Relaxed structures from a DFT study of Ce on Hf's site in HfO2 (Pca21)

They can include metastable forms and reference structures, such as a clean host or a free molecule. Learned potentials proposed many of the starting structures, and made any amorphous part.

A periodic cell (CeHf31O64, charge +2), relaxed in DD-RSH-CAM:
96
Lattice="10.4923 0 0 5.2462 -10.0601 0 5.2462 0 -10.1175" pbc="T T T"
Hf 15.956 -9.009 -10.062
Hf 18.496 -6.163 -10.111
Hf 10.611 -3.827 -10.077
Hf 15.936 -3.811 -10.094
Hf 13.257 -1.235 -10.079
Hf 8.036 -1.144 -10.094
Ce 10.509 -8.846 -10.018
Hf 13.261 -5.927 -9.94
O 19.706 -9.958 -8.77
O 14.514 -9.856 -8.826
O 17.157 -5.195 -8.828
O 11.871 -5.108 -8.765
O 9.255 -4.854 -8.835
O 14.549 -4.79 -8.821
O 6.676 -0.168 -8.786
O 11.885 -0.18 -8.833
O 8.667 -7.301 -8.426
O 16.465 -7.86 -8.333
O 11.338 -7.744 -8.318
O 13.852 -7.135 -8.276
O 5.963 -2.839 -8.302
O 11.186 -2.809 -8.286
O 8.579 -2.166 -8.312
O 13.823 -2.187 -8.271
Hf 7.691 -3.822 -7.555
Hf 18.17 -8.876 -7.539
Hf 12.976 -8.846 -7.536
Hf 10.306 -6.154 -7.54
Hf 15.581 -6.201 -7.536
Hf 12.925 -3.786 -7.483
Hf 5.089 -1.197 -7.515
Hf 10.293 -1.166 -7.538
O 9.072 -9.864 -6.292
O 14.322 -9.852 -6.278
O 6.454 -5.186 -6.296
O 11.677 -5.184 -6.272
O 9.064 -4.83 -6.307
O 14.32 -4.837 -6.302
O 11.685 -0.156 -6.308
O 6.449 -0.146 -6.29
O 7.134 -7.86 -5.78
O 12.395 -7.862 -5.759
O 9.751 -7.204 -5.837
O 7.133 -2.818 -5.771
O 4.516 -2.179 -5.761
O 9.751 -2.157 -5.766
O 15.031 -7.187 -5.749
O 12.372 -2.829 -5.736
Hf 10.656 -8.853 -5.05
Hf 15.892 -8.873 -5.01
Hf 8.024 -6.191 -5.048
Hf 13.276 -6.187 -5.037
Hf 5.412 -3.848 -5.032
Hf 10.634 -3.817 -5.025
Hf 8.024 -1.155 -5.014
Hf 13.279 -1.161 -5.048
O 9.287 -9.886 -3.801
O 14.531 -9.865 -3.754
O 6.653 -5.207 -3.767
O 11.876 -5.199 -3.766
O 9.263 -4.827 -3.787
O 14.501 -4.819 -3.79
O 6.643 -0.162 -3.765
O 11.899 -0.184 -3.805
O 11.193 -7.855 -3.255
O 8.648 -7.22 -3.343
O 13.837 -7.204 -3.261
O 6.02 -7.873 -3.156
O 5.963 -2.871 -3.221
O 11.183 -2.838 -3.224
O 3.332 -2.159 -3.244
O 8.582 -2.171 -3.225
Hf 7.804 -8.941 -2.638
Hf 5.063 -6.164 -2.552
Hf 10.33 -6.141 -2.597
Hf 12.914 -8.865 -2.522
Hf 7.693 -3.847 -2.506
Hf 12.938 -3.82 -2.514
Hf 5.082 -1.189 -2.509
Hf 10.321 -1.154 -2.491
O 9.129 -9.916 -1.28
O 14.233 -9.918 -1.256
O 3.808 -4.8 -1.253
O 1.289 -0.058 -1.273
O 6.447 -5.252 -1.198
O 11.663 -5.221 -1.238
O 9.108 -4.855 -1.244
O 6.468 -0.228 -1.234
O 8.032 -7.726 -0.826
O 9.446 -7.393 -0.757
O 4.503 -7.118 -0.792
O 12.27 -7.831 -0.749
O 7.168 -2.918 -0.682
O 1.901 -2.817 -0.725
O 4.537 -2.161 -0.699
O 9.795 -2.133 -0.688

A periodic cell (CeHf31O64), relaxed in DD-RSH-CAM:
96
Lattice="10.4923 0 0 5.2462 -10.0601 0 5.2462 0 -10.1175" pbc="T T T"
Hf 15.906 -8.881 -10.101
Ce 10.596 -8.822 -10.069
Hf 13.309 -6.187 -10.106
Hf 10.649 -3.859 -10.113
Hf 15.906 -3.849 -10.1
Hf 8.041 -1.171 -10.104
Hf 13.254 -1.207 -10.093
O 11.899 -5.221 -8.854
O 9.268 -4.856 -8.854
O 19.715 -9.968 -8.784
O 14.539 -9.885 -8.839
O 17.156 -5.215 -8.841
O 14.536 -4.861 -8.849
O 6.689 -0.205 -8.796
O 11.892 -0.19 -8.845
O 8.657 -7.283 -8.401
O 16.476 -7.879 -8.311
O 13.852 -7.222 -8.322
O 5.957 -2.868 -8.301
O 11.205 -2.864 -8.316
O 8.589 -2.188 -8.309
O 13.831 -2.227 -8.309
O 11.265 -7.861 -8.175
Hf 18.185 -8.899 -7.573
Hf 10.314 -6.184 -7.56
Hf 15.574 -6.212 -7.574
Hf 7.699 -3.852 -7.576
Hf 12.941 -3.871 -7.571
Hf 10.324 -1.189 -7.578
Hf 12.977 -8.891 -7.54
Hf 5.079 -1.208 -7.541
O 9.077 -9.883 -6.295
O 14.336 -9.896 -6.303
O 6.456 -5.212 -6.319
O 11.697 -5.217 -6.309
O 9.074 -4.859 -6.323
O 14.324 -4.859 -6.325
O 6.455 -0.189 -6.295
O 11.702 -0.185 -6.322
O 7.159 -7.882 -5.79
O 9.776 -7.208 -5.787
O 15.027 -7.213 -5.788
O 7.152 -2.851 -5.788
O 12.4 -2.858 -5.778
O 4.526 -2.184 -5.771
O 9.775 -2.188 -5.784
O 12.43 -7.912 -5.721
Hf 5.418 -3.857 -5.055
Hf 10.66 -8.887 -5.046
Hf 15.909 -8.888 -5.042
Hf 8.041 -6.213 -5.043
Hf 13.285 -6.209 -5.04
Hf 10.661 -3.851 -5.038
Hf 8.038 -1.181 -5.036
Hf 13.277 -1.177 -5.039
O 9.286 -9.882 -3.779
O 14.532 -9.88 -3.786
O 6.665 -5.201 -3.801
O 11.909 -5.206 -3.784
O 9.284 -4.854 -3.793
O 14.526 -4.838 -3.806
O 6.658 -0.186 -3.778
O 11.905 -0.169 -3.804
O 5.96 -7.876 -3.254
O 8.593 -7.208 -3.266
O 13.83 -7.2 -3.26
O 5.956 -2.853 -3.258
O 11.199 -2.848 -3.253
O 8.586 -2.188 -3.263
O 11.197 -7.884 -3.248
O 3.328 -2.166 -3.243
Hf 5.082 -6.175 -2.559
Hf 7.712 -8.89 -2.525
Hf 12.932 -8.881 -2.528
Hf 10.327 -6.203 -2.519
Hf 7.697 -3.855 -2.523
Hf 12.941 -3.837 -2.517
Hf 5.08 -1.174 -2.51
Hf 10.317 -1.178 -2.51
O 9.085 -9.861 -1.25
O 14.254 -9.945 -1.288
O 6.452 -5.195 -1.274
O 11.703 -5.205 -1.259
O 3.827 -4.795 -1.272
O 9.081 -4.84 -1.266
O 1.259 -0.226 -1.287
O 6.431 -0.173 -1.252
O 7.205 -7.836 -0.767
O 4.504 -7.091 -0.796
O 12.417 -7.884 -0.729
O 9.807 -7.186 -0.721
O 1.909 -2.861 -0.706
O 7.143 -2.861 -0.735
O 4.534 -2.164 -0.716
O 9.778 -2.178 -0.714
Hf 13.265 -6.175 -0.008

A periodic cell (CeHf31O64, charge -1, net moment 1 μB), relaxed in DD-RSH-CAM:
96
Lattice="10.4923 0 0 5.2462 -10.0601 0 5.2462 0 -10.1175" pbc="T T T"
Hf 15.901 -8.876 -10.108
Ce 10.568 -8.806 -10.071
Hf 15.907 -3.848 -10.097
Hf 8.026 -1.153 -10.113
Hf 13.248 -1.208 -10.09
O 11.893 -5.23 -8.864
O 9.261 -4.852 -8.861
O 14.536 -4.865 -8.854
O 11.862 -0.201 -8.855
O 14.527 -9.879 -8.846
O 17.149 -5.218 -8.841
O 6.702 -0.251 -8.755
O 19.651 -10.011 -8.746
O 8.654 -7.277 -8.399
O 16.475 -7.887 -8.306
O 13.853 -7.226 -8.33
O 5.949 -2.879 -8.29
O 11.204 -2.869 -8.316
O 13.836 -2.263 -8.316
O 8.596 -2.198 -8.311
O 11.276 -7.854 -8.04
Hf 18.187 -8.912 -7.587
Hf 10.31 -6.189 -7.554
Hf 15.572 -6.213 -7.586
Hf 7.697 -3.853 -7.584
Hf 12.938 -3.884 -7.578
Hf 10.314 -1.188 -7.593
Hf 12.962 -8.896 -7.538
Hf 5.078 -1.201 -7.548
O 9.084 -9.87 -6.281
O 14.344 -9.898 -6.309
O 6.456 -5.214 -6.324
O 11.698 -5.22 -6.307
O 9.071 -4.851 -6.322
O 14.327 -4.858 -6.333
O 6.454 -0.198 -6.274
O 11.709 -0.189 -6.338
O 7.166 -7.882 -5.796
O 9.782 -7.188 -5.759
O 15.034 -7.206 -5.793
O 7.156 -2.85 -5.789
O 12.405 -2.861 -5.776
O 4.526 -2.181 -5.77
O 9.78 -2.185 -5.788
O 12.457 -7.935 -5.67
Hf 15.914 -8.888 -5.053
Hf 5.421 -3.853 -5.064
Hf 10.664 -8.88 -5.046
Hf 8.041 -6.213 -5.044
Hf 13.286 -6.209 -5.043
Hf 10.66 -3.848 -5.041
Hf 8.041 -1.177 -5.037
Hf 13.279 -1.17 -5.042
O 9.29 -9.88 -3.779
O 14.537 -9.873 -3.797
O 6.67 -5.187 -3.812
O 11.904 -5.204 -3.787
O 9.284 -4.845 -3.796
O 14.52 -4.827 -3.818
O 6.661 -0.187 -3.77
O 11.901 -0.158 -3.831
O 5.956 -7.866 -3.267
O 8.6 -7.203 -3.275
O 13.824 -7.193 -3.27
O 5.949 -2.845 -3.264
O 11.191 -2.842 -3.256
O 8.585 -2.192 -3.276
O 11.189 -7.888 -3.233
O 3.322 -2.154 -3.242
Hf 5.074 -6.162 -2.565
Hf 7.708 -8.887 -2.526
Hf 12.933 -8.88 -2.528
Hf 10.326 -6.199 -2.525
Hf 7.694 -3.85 -2.529
Hf 12.933 -3.824 -2.521
Hf 5.079 -1.163 -2.507
Hf 10.318 -1.165 -2.502
O 14.206 -10.002 -1.326
O 9.099 -9.839 -1.253
O 6.451 -5.175 -1.287
O 11.708 -5.202 -1.267
O 9.083 -4.832 -1.274
O 3.827 -4.721 -1.285
O 1.313 -0.28 -1.333
O 6.418 -0.164 -1.253
O 7.261 -7.798 -0.824
O 4.465 -6.992 -0.842
O 12.431 -7.892 -0.718
O 9.84 -7.16 -0.712
O 1.909 -2.869 -0.691
O 7.137 -2.856 -0.743
O 9.783 -2.184 -0.71
O 4.538 -2.14 -0.706
Hf 8.064 -6.187 -0.003
Hf 13.275 -6.159 -0.028
Hf 5.393 -3.854 -0.006

A periodic cell (CeHf31O64, charge -2, net moment 2 μB), relaxed in DD-RSH-CAM:
96
Lattice="10.4923 0 0 5.2462 -10.0601 0 5.2462 0 -10.1175" pbc="T T T"
Hf 15.897 -8.882 -10.109
Hf 13.317 -6.196 -10.113
Hf 15.916 -3.844 -10.084
Hf 13.259 -1.191 -10.093
Hf 8.019 -1.101 -10.095
Ce 10.651 -8.81 -10.03
O 11.891 -5.238 -8.865
O 9.261 -4.858 -8.86
O 14.53 -4.854 -8.854
O 11.867 -0.207 -8.858
O 14.555 -9.926 -8.844
O 17.151 -5.24 -8.841
O 19.642 -10.006 -8.747
O 6.621 -0.429 -8.684
O 8.647 -7.272 -8.395
O 16.468 -7.902 -8.299
O 13.862 -7.199 -8.321
O 11.207 -2.887 -8.306
O 13.826 -2.265 -8.321
O 8.604 -2.22 -8.303
O 5.912 -2.948 -8.244
O 11.241 -7.869 -7.993
Hf 12.943 -8.933 -7.605
Hf 18.193 -8.92 -7.595
Hf 15.568 -6.216 -7.59
Hf 7.69 -3.855 -7.583
Hf 12.944 -3.892 -7.579
Hf 10.321 -1.206 -7.583
Hf 10.31 -6.187 -7.54
Hf 5.067 -1.213 -7.54
O 9.091 -9.871 -6.282
O 14.364 -9.909 -6.323
O 6.46 -5.223 -6.313
O 11.701 -5.217 -6.303
O 14.333 -4.854 -6.328
O 9.069 -4.849 -6.318
O 11.726 -0.203 -6.346
O 6.459 -0.204 -6.246
O 7.174 -7.887 -5.809
O 9.779 -7.18 -5.75
O 15.038 -7.202 -5.796
O 7.162 -2.854 -5.777
O 12.409 -2.86 -5.774
O 9.783 -2.191 -5.773
O 12.449 -7.915 -5.664
O 4.524 -2.191 -5.744
Hf 15.912 -8.895 -5.085
Hf 5.428 -3.86 -5.054
Hf 10.685 -8.867 -5.048
Hf 8.039 -6.214 -5.046
Hf 13.295 -6.216 -5.041
Hf 10.668 -3.846 -5.034
Hf 8.04 -1.163 -5.043
Hf 13.287 -1.17 -5.043
O 9.299 -9.884 -3.789
O 14.542 -9.867 -3.804
O 6.687 -5.181 -3.799
O 11.913 -5.199 -3.779
O 9.292 -4.838 -3.791
O 14.539 -4.833 -3.801
O 6.675 -0.177 -3.756
O 11.898 -0.16 -3.843
O 5.957 -7.857 -3.333
O 8.624 -7.205 -3.304
O 13.825 -7.191 -3.271
O 5.951 -2.834 -3.26
O 8.585 -2.18 -3.267
O 11.196 -7.884 -3.219
O 11.193 -2.839 -3.249
O 3.319 -2.151 -3.234
Hf 7.706 -8.873 -2.56
Hf 5.094 -6.182 -2.552
Hf 12.948 -8.872 -2.515
Hf 10.327 -6.196 -2.522
Hf 7.693 -3.835 -2.52
Hf 12.935 -3.815 -2.499
Hf 5.079 -1.153 -2.505
Hf 10.322 -1.154 -2.502
O 14.226 -9.993 -1.325
O 9.106 -9.801 -1.266
O 11.705 -5.2 -1.261
O 6.423 -5.129 -1.281
O 9.073 -4.835 -1.271
O 3.821 -4.734 -1.269
O 1.331 -0.266 -1.347
O 6.425 -0.164 -1.25
O 7.212 -7.673 -0.988
O 4.446 -7.036 -0.862
O 12.416 -7.893 -0.711
O 9.834 -7.162 -0.707
O 1.903 -2.856 -0.68
O 7.137 -2.84 -0.734
O 9.785 -2.185 -0.712
O 4.53 -2.127 -0.715
Hf 13.281 -6.173 -0.025
Hf 5.378 -3.831 -0.003

A periodic cell (CeHf31O64, charge +1, net moment 1 μB), relaxed in DD-RSH-CAM:
96
Lattice="10.4923 0 0 5.2462 -10.0601 0 5.2462 0 -10.1175" pbc="T T T"
Ce 10.583 -8.816 -10.065
Hf 15.912 -3.841 -10.089
Hf 13.251 -1.201 -10.101
O 11.937 -5.241 -8.855
O 9.293 -4.859 -8.851
O 14.545 -4.917 -8.86
O 19.694 -9.97 -8.782
O 14.493 -9.839 -8.828
O 17.189 -5.21 -8.823
O 6.644 -0.26 -8.793
O 11.867 -0.179 -8.847
O 8.665 -7.296 -8.405
O 16.403 -7.858 -8.318
O 13.848 -7.287 -8.339
O 5.946 -2.894 -8.276
O 11.201 -2.871 -8.316
O 8.588 -2.166 -8.314
O 13.829 -2.244 -8.328
O 11.342 -7.835 -8.179
Hf 18.176 -8.906 -7.568
Hf 10.316 -6.187 -7.552
Hf 12.94 -3.874 -7.569
Hf 7.725 -3.831 -7.566
Hf 5.041 -1.23 -7.55
Hf 10.325 -1.188 -7.577
Hf 12.906 -9.039 -7.497
Hf 15.654 -6.144 -7.535
O 9.06 -9.883 -6.298
O 14.333 -9.917 -6.287
O 6.475 -5.191 -6.304
O 11.708 -5.228 -6.312
O 9.081 -4.864 -6.323
O 14.329 -4.867 -6.338
O 6.437 -0.209 -6.292
O 11.69 -0.177 -6.32
O 7.147 -7.859 -5.816
O 9.778 -7.215 -5.79
O 15.03 -7.202 -5.796
O 12.404 -2.859 -5.786
O 7.162 -2.85 -5.774
O 4.515 -2.185 -5.77
O 9.778 -2.201 -5.794
O 12.431 -7.926 -5.73
Hf 10.652 -8.885 -5.03
Hf 15.906 -8.878 -5.037
Hf 8.052 -6.212 -5.033
Hf 13.287 -6.22 -5.037
Hf 10.671 -3.855 -5.041
Hf 5.418 -3.838 -5.041
Hf 8.05 -1.196 -5.008
Hf 13.268 -1.176 -5.032
O 9.285 -9.88 -3.78
O 14.539 -9.877 -3.777
O 6.664 -5.196 -3.802
O 11.909 -5.211 -3.779
O 9.29 -4.849 -3.8
O 14.522 -4.832 -3.813
O 6.66 -0.183 -3.779
O 11.905 -0.163 -3.8
O 5.969 -7.863 -3.265
O 8.602 -7.2 -3.26
O 13.836 -7.202 -3.265
O 5.962 -2.841 -3.263
O 11.209 -2.844 -3.26
O 8.599 -2.183 -3.254
O 11.197 -7.883 -3.244
O 3.334 -2.164 -3.239
Hf 5.077 -6.168 -2.57
Hf 7.715 -8.882 -2.531
Hf 12.936 -8.881 -2.527
Hf 10.341 -6.195 -2.524
Hf 7.696 -3.843 -2.54
Hf 12.944 -3.837 -2.517
Hf 5.08 -1.165 -2.512
Hf 10.333 -1.175 -2.505
O 9.094 -9.855 -1.252
O 14.257 -9.943 -1.288
O 6.465 -5.196 -1.281
O 3.837 -4.786 -1.274
O 9.093 -4.812 -1.29
O 1.27 -0.215 -1.286
O 6.443 -0.177 -1.258
O 11.702 -5.202 -1.247
O 7.199 -7.822 -0.783
O 4.501 -7.088 -0.809
O 12.408 -7.875 -0.724
O 9.783 -7.179 -0.702
O 1.907 -2.857 -0.703
O 7.147 -2.863 -0.739
O 4.538 -2.155 -0.709
O 9.784 -2.171 -0.706
Hf 8.039 -6.129 -0.093
Hf 10.661 -8.883 -0.008
Hf 13.277 -6.165 -0.015
Hf 5.404 -3.846 0.001
Hf 2.796 -1.172 -0.004

A periodic cell (CeHf31O64, charge -2, atomic moments summing to 1.6 μB), relaxed in r2SCAN:
96
Lattice="10.4923 0 0 5.2462 -10.0601 0 5.2462 0 -10.1175" pbc="T T T"
Hf 15.902 -8.881 -10.115
Hf 13.319 -6.193 -10.116
Hf 15.917 -3.845 -10.089
Hf 13.26 -1.191 -10.095
Hf 8.03 -1.119 -10.109
Ce 10.641 -8.802 -10.039
O 14.533 -9.905 -8.856
O 11.887 -5.258 -8.868
O 14.527 -4.851 -8.857
O 9.253 -4.843 -8.866
O 11.854 -0.222 -8.863
O 17.144 -5.249 -8.842
O 19.633 -10.005 -8.746
O 6.644 -0.41 -8.709
O 8.626 -7.265 -8.381
O 16.455 -7.91 -8.29
O 13.847 -7.209 -8.313
O 11.195 -2.892 -8.297
O 13.817 -2.266 -8.31
O 8.597 -2.218 -8.295
O 5.915 -2.939 -8.246
O 11.241 -7.883 -7.958
Hf 12.937 -8.927 -7.589
Hf 18.188 -8.921 -7.602
Hf 10.301 -6.189 -7.556
Hf 15.565 -6.218 -7.594
Hf 7.686 -3.86 -7.586
Hf 12.937 -3.902 -7.585
Hf 5.066 -1.203 -7.551
Hf 10.311 -1.199 -7.592
O 11.725 -0.213 -6.351
O 9.095 -9.855 -6.283
O 14.359 -9.898 -6.324
O 6.46 -5.234 -6.316
O 11.704 -5.231 -6.307
O 9.073 -4.84 -6.323
O 14.336 -4.845 -6.331
O 6.462 -0.209 -6.254
O 7.181 -7.892 -5.799
O 15.045 -7.199 -5.786
O 7.172 -2.857 -5.768
O 12.418 -2.866 -5.766
O 9.793 -2.183 -5.764
O 9.788 -7.176 -5.742
O 4.537 -2.182 -5.74
O 12.463 -7.925 -5.645
Hf 10.685 -8.866 -5.054
Hf 15.918 -8.897 -5.089
Hf 8.046 -6.214 -5.054
Hf 5.431 -3.861 -5.062
Hf 13.293 -1.17 -5.053
Hf 13.3 -6.213 -5.043
Hf 10.672 -3.854 -5.045
Hf 8.044 -1.163 -5.047
O 9.3 -9.878 -3.791
O 14.542 -9.858 -3.805
O 6.688 -5.191 -3.802
O 11.913 -5.209 -3.784
O 9.292 -4.826 -3.794
O 14.54 -4.823 -3.807
O 6.673 -0.186 -3.761
O 11.896 -0.175 -3.845
O 5.95 -7.865 -3.323
O 8.616 -7.202 -3.297
O 13.818 -7.183 -3.254
O 5.946 -2.836 -3.254
O 8.579 -2.174 -3.254
O 11.188 -7.889 -3.209
O 11.184 -2.843 -3.244
O 3.314 -2.148 -3.228
Hf 7.705 -8.878 -2.568
Hf 5.092 -6.179 -2.559
Hf 12.942 -8.872 -2.526
Hf 10.322 -6.193 -2.529
Hf 7.69 -3.839 -2.525
Hf 12.93 -3.821 -2.511
Hf 5.078 -1.153 -2.512
Hf 10.319 -1.155 -2.512
O 14.23 -9.977 -1.322
O 9.106 -9.793 -1.264
O 11.703 -5.207 -1.265
O 6.425 -5.137 -1.288
O 9.073 -4.826 -1.274
O 3.818 -4.716 -1.276
O 1.332 -0.279 -1.342
O 6.428 -0.174 -1.252
O 7.235 -7.696 -0.972
O 4.467 -7.004 -0.841
O 12.429 -7.896 -0.705
O 9.842 -7.157 -0.697
O 1.91 -2.862 -0.675
O 7.145 -2.846 -0.723
O 9.796 -2.174 -0.699
O 4.54 -2.128 -0.709
Hf 13.283 -6.162 -0.028
Hf 5.382 -3.843 -0.007
